Relaxed structures: AgCuCl2

In AgCuCl2, every Cu atom was replaced by Li, Na, In or Au. Each began in the structure of AgCuCl2, and the atoms and the lattice relaxed within its symmetry.

AgNaCl2 (R-3m), held on the lattice of AgCuCl2, relaxed in PBEsol (VASP):
{"group": "R-3m", "cell": {"a": 3.582, "c": 19.157}, "sites": [["Ag", "3b", 0, 0, 0.5], ["Cl", "6c", 0, 0, 0.2509], ["Na", "3a", 0, 0, 0]]}
